Relaxed structures: BeZnCd4S6

In BeZnCd4S6, every S atom was replaced by Se or Te. Each began in the structure of BeZnCd4S6, and the atoms and the lattice relaxed within its symmetry.

BeZnCd4S6 (Cm), relaxed in r2SCAN+SOC (our DFT code):
{"group": "Cm", "cell": {"a": 6.893, "b": 11.93, "c": 6.448, "beta": 90.03}, "sites": [["Be", "2a", 0.3389, 0.5, 0.5043], ["Cd", "4b", 0.1749, 0.3414, 0.9995], ["Cd", "4b", 0.3296, 0.1632, 0.5028], ["S", "2a", 0.1234, 0, 0.6369], ["S", "2a", 0.3554, 0.5, 0.1724], ["S", "4b", 0.1876, 0.3539, 0.6062], ["S", "4b", 0.3231, 0.157, 0.1082], ["Zn", "2a", 0.152, 0, 0.0004]]}

BeZnCd4S6 (Cm), relaxed in MS0 (VASP):
{"group": "Cm", "cell": {"a": 6.893, "b": 11.964, "c": 6.473, "beta": 90.11}, "sites": [["Be", "2a", 0.161, 0, 0.4956], ["Cd", "4b", 0.1705, 0.3365, 0.4975], ["Cd", "4b", 0.3252, 0.1583, 0.0007], ["S", "2a", 0.1448, 0, 0.8262], ["S", "2a", 0.377, 0.5, 0.3639], ["S", "4b", 0.1775, 0.3429, 0.8915], ["S", "4b", 0.3115, 0.1454, 0.3933], ["Zn", "2a", 0.3477, 0.5, 0.0008]]}

BeZnCd4S6 (Cm), relaxed in HSE06 (our DFT code):
{"group": "Cm", "cell": {"a": 6.903, "b": 11.951, "c": 6.46, "beta": 90.02}, "sites": [["Be", "2a", 0.3386, 0.5, 0.5044], ["Cd", "4b", 0.1748, 0.3414, 0.9995], ["Cd", "4b", 0.33, 0.1635, 0.5025], ["S", "2a", 0.1234, 0, 0.6348], ["S", "2a", 0.3536, 0.5, 0.1731], ["S", "4b", 0.1879, 0.3541, 0.6066], ["S", "4b", 0.3236, 0.1576, 0.1087], ["Zn", "2a", 0.1518, 0, 0.0005]]}

BeZnCd4S6 (Cm), relaxed in HSE12s+SOC (our DFT code):
{"group": "Cm", "cell": {"a": 6.898, "b": 11.942, "c": 6.453, "beta": 90.02}, "sites": [["Be", "2a", 0.3385, 0.5, 0.5043], ["Cd", "4b", 0.1748, 0.3413, 0.9996], ["Cd", "4b", 0.33, 0.1636, 0.5026], ["S", "2a", 0.1235, 0, 0.6343], ["S", "2a", 0.3532, 0.5, 0.173], ["S", "4b", 0.1879, 0.3541, 0.6067], ["S", "4b", 0.3238, 0.1578, 0.1088], ["Zn", "2a", 0.1519, 0, 0.0005]]}

BeZnCd4Se6 (Cm), relaxed in PBEsol (our DFT code):
{"group": "Cm", "cell": {"a": 7.153, "b": 12.374, "c": 6.728, "beta": 90.04}, "sites": [["Be", "2a", 0.3388, 0.5, 0.5041], ["Cd", "4b", 0.1737, 0.3409, 0.9984], ["Cd", "4b", 0.3306, 0.1635, 0.5017], ["Se", "2a", 0.1272, 0, 0.6357], ["Se", "2a", 0.3526, 0.5, 0.1697], ["Se", "4b", 0.1865, 0.3523, 0.6084], ["Se", "4b", 0.3237, 0.158, 0.1106], ["Zn", "2a", 0.1524, 0, 0.9997]]}

BeZnCd4Se6 (Cm), relaxed in r2SCAN+SOC (our DFT code):
{"group": "Cm", "cell": {"a": 7.212, "b": 12.478, "c": 6.775, "beta": 90.03}, "sites": [["Be", "2a", 0.3388, 0.5, 0.5042], ["Cd", "4b", 0.1739, 0.3409, 0.9986], ["Cd", "4b", 0.3303, 0.1634, 0.5019], ["Se", "2a", 0.127, 0, 0.6363], ["Se", "2a", 0.3532, 0.5, 0.1694], ["Se", "4b", 0.1864, 0.3524, 0.6081], ["Se", "4b", 0.3236, 0.1577, 0.1101], ["Zn", "2a", 0.1526, 0, 0.0001]]}

BeZnCd4Se6 (Cm), relaxed in MS0 (VASP):
{"group": "Cm", "cell": {"a": 7.217, "b": 12.489, "c": 6.785, "beta": 90.06}, "sites": [["Be", "2a", 0.3399, 0.5, 0.5044], ["Cd", "4b", 0.1734, 0.3407, 0.998], ["Cd", "4b", 0.3312, 0.1633, 0.5011], ["Se", "2a", 0.127, 0, 0.6364], ["Se", "2a", 0.3514, 0.5, 0.1704], ["Se", "4b", 0.1879, 0.3528, 0.608], ["Se", "4b", 0.3232, 0.1577, 0.1098], ["Zn", "2a", 0.1504, 0, 0.0022]]}

BeZnCd4Se6 (Cm), relaxed in HSE06 (our DFT code):
{"group": "Cm", "cell": {"a": 7.224, "b": 12.503, "c": 6.787, "beta": 90.03}, "sites": [["Be", "2a", 0.3385, 0.5, 0.5043], ["Cd", "4b", 0.1738, 0.3408, 0.9987], ["Cd", "4b", 0.3306, 0.1637, 0.5016], ["Se", "2a", 0.1267, 0, 0.6343], ["Se", "2a", 0.3517, 0.5, 0.1701], ["Se", "4b", 0.1868, 0.3527, 0.6084], ["Se", "4b", 0.3241, 0.1583, 0.1105], ["Zn", "2a", 0.1524, 0, 0.0001]]}

BeZnCd4Se6 (Cm), relaxed in HSE12s+SOC (our DFT code):
{"group": "Cm", "cell": {"a": 7.219, "b": 12.494, "c": 6.782, "beta": 90.03}, "sites": [["Be", "2a", 0.3384, 0.5, 0.5041], ["Cd", "4b", 0.1738, 0.3408, 0.9988], ["Cd", "4b", 0.3307, 0.1638, 0.5017], ["Se", "2a", 0.1268, 0, 0.6339], ["Se", "2a", 0.3513, 0.5, 0.1699], ["Se", "4b", 0.1867, 0.3527, 0.6085], ["Se", "4b", 0.3243, 0.1584, 0.1106], ["Zn", "2a", 0.1524, 0, 0.0001]]}

BeZnCd4Te6 (Cm), relaxed in r2SCAN+SOC (our DFT code):
{"group": "Cm", "cell": {"a": 7.739, "b": 13.394, "c": 7.317, "beta": 90.03}, "sites": [["Be", "2a", 0.3388, 0.5, 0.5035], ["Cd", "4b", 0.1723, 0.3398, 0.9978], ["Cd", "4b", 0.3313, 0.1638, 0.5004], ["Te", "2a", 0.133, 0, 0.6357], ["Te", "2a", 0.3499, 0.5, 0.1637], ["Te", "4b", 0.1844, 0.3499, 0.6113], ["Te", "4b", 0.3243, 0.1587, 0.1128], ["Zn", "2a", 0.1538, 0, 0.9998]]}

BeZnCd4Te6 (Cm), relaxed in MS0 (VASP):
{"group": "Cm", "cell": {"a": 7.697, "b": 13.341, "c": 7.3, "beta": 90.19}, "sites": [["Be", "2a", 0.1583, 0, 0.4957], ["Cd", "4b", 0.1648, 0.336, 0.501], ["Cd", "4b", 0.3297, 0.1611, 0.0017], ["Te", "2a", 0.1545, 0, 0.8353], ["Te", "2a", 0.3638, 0.5, 0.3651], ["Te", "4b", 0.178, 0.3421, 0.8874], ["Te", "4b", 0.3121, 0.1502, 0.3874], ["Zn", "2a", 0.3541, 0.5, 0.0014]]}

BeZnCd4Te6 (Cm), relaxed in HSE12s+SOC (our DFT code):
{"group": "Cm", "cell": {"a": 7.745, "b": 13.406, "c": 7.321, "beta": 90.03}, "sites": [["Be", "2a", 0.3384, 0.5, 0.5034], ["Cd", "4b", 0.1724, 0.3398, 0.998], ["Cd", "4b", 0.3316, 0.1641, 0.5005], ["Te", "2a", 0.1322, 0, 0.6333], ["Te", "2a", 0.3483, 0.5, 0.1648], ["Te", "4b", 0.1847, 0.3504, 0.6114], ["Te", "4b", 0.325, 0.1594, 0.1132], ["Zn", "2a", 0.1535, 0, 0.9996]]}

BeZnCd4Se6 (Cm), held on the lattice of BeZnCd4S6, relaxed in r2SCAN (our DFT code):
{"group": "Cm", "cell": {"a": 6.895, "b": 11.933, "c": 6.449, "beta": 90.03}, "sites": [["Be", "2a", 0.3346, 0.5, 0.5047], ["Cd", "4b", 0.1802, 0.3424, 0.997], ["Cd", "4b", 0.3241, 0.1629, 0.5047], ["Se", "2a", 0.1197, 0, 0.6382], ["Se", "2a", 0.3596, 0.5, 0.1743], ["Se", "4b", 0.182, 0.3532, 0.6044], ["Se", "4b", 0.3283, 0.1581, 0.109], ["Zn", "2a", 0.157, 0, 0.9999]]}

BeZnCd4Se6 (Cm), held on the lattice of BeZnCd4S6, relaxed in PBEsol (our DFT code):
{"group": "Cm", "cell": {"a": 6.833, "b": 11.821, "c": 6.404, "beta": 90.04}, "sites": [["Be", "2a", 0.3309, 0.5, 0.5053], ["Cd", "4b", 0.1849, 0.3429, 0.9957], ["Cd", "4b", 0.3191, 0.1628, 0.5041], ["Se", "2a", 0.1159, 0, 0.6397], ["Se", "2a", 0.3631, 0.5, 0.176], ["Se", "4b", 0.1774, 0.3532, 0.6039], ["Se", "4b", 0.333, 0.1586, 0.1093], ["Zn", "2a", 0.1612, 0, 0.0006]]}

BeZnCd4Se6 (Cm), held on the lattice of BeZnCd4S6, relaxed in r2SCAN+SOC (our DFT code):
{"group": "Cm", "cell": {"a": 6.893, "b": 11.93, "c": 6.448, "beta": 90.03}, "sites": [["Be", "2a", 0.3346, 0.5, 0.5047], ["Cd", "4b", 0.1802, 0.3425, 0.997], ["Cd", "4b", 0.3241, 0.1629, 0.5047], ["Se", "2a", 0.1197, 0, 0.6382], ["Se", "2a", 0.3596, 0.5, 0.1743], ["Se", "4b", 0.182, 0.3532, 0.6044], ["Se", "4b", 0.3283, 0.1581, 0.109], ["Zn", "2a", 0.157, 0, 0.9999]]}

BeZnCd4Se6 (Cm), held on the lattice of BeZnCd4S6, relaxed in MS0 (VASP):
{"group": "Cm", "cell": {"a": 6.893, "b": 11.963, "c": 6.473, "beta": 90.13}, "sites": [["Be", "2a", 0.1609, 0, 0.4958], ["Cd", "4b", 0.1694, 0.3368, 0.4958], ["Cd", "4b", 0.3257, 0.1581, 0.002], ["Se", "2a", 0.1458, 0, 0.8264], ["Se", "2a", 0.3749, 0.5, 0.3644], ["Se", "4b", 0.1776, 0.3425, 0.8904], ["Se", "4b", 0.3116, 0.1467, 0.3935], ["Zn", "2a", 0.3498, 0.5, 0.0027]]}

BeZnCd4Se6 (Cm), held on the lattice of BeZnCd4S6, relaxed in HSE06 (our DFT code):
{"group": "Cm", "cell": {"a": 6.903, "b": 11.952, "c": 6.461, "beta": 90.02}, "sites": [["Be", "2a", 0.3357, 0.5, 0.5046], ["Cd", "4b", 0.1782, 0.3422, 0.9974], ["Cd", "4b", 0.3266, 0.1632, 0.5047], ["Se", "2a", 0.1212, 0, 0.6355], ["Se", "2a", 0.3565, 0.5, 0.1745], ["Se", "4b", 0.1842, 0.3534, 0.6052], ["Se", "4b", 0.3269, 0.1584, 0.1095], ["Zn", "2a", 0.1548, 0, 0.9992]]}

BeZnCd4Se6 (Cm), held on the lattice of BeZnCd4S6, relaxed in HSE12s+SOC (our DFT code):
{"group": "Cm", "cell": {"a": 6.898, "b": 11.943, "c": 6.453, "beta": 90.02}, "sites": [["Be", "2a", 0.3358, 0.5, 0.5044], ["Cd", "4b", 0.1778, 0.3421, 0.9976], ["Cd", "4b", 0.327, 0.1633, 0.5049], ["Se", "2a", 0.1215, 0, 0.635], ["Se", "2a", 0.356, 0.5, 0.1742], ["Se", "4b", 0.1844, 0.3533, 0.6053], ["Se", "4b", 0.3268, 0.1585, 0.1096], ["Zn", "2a", 0.1546, 0, 0.9991]]}
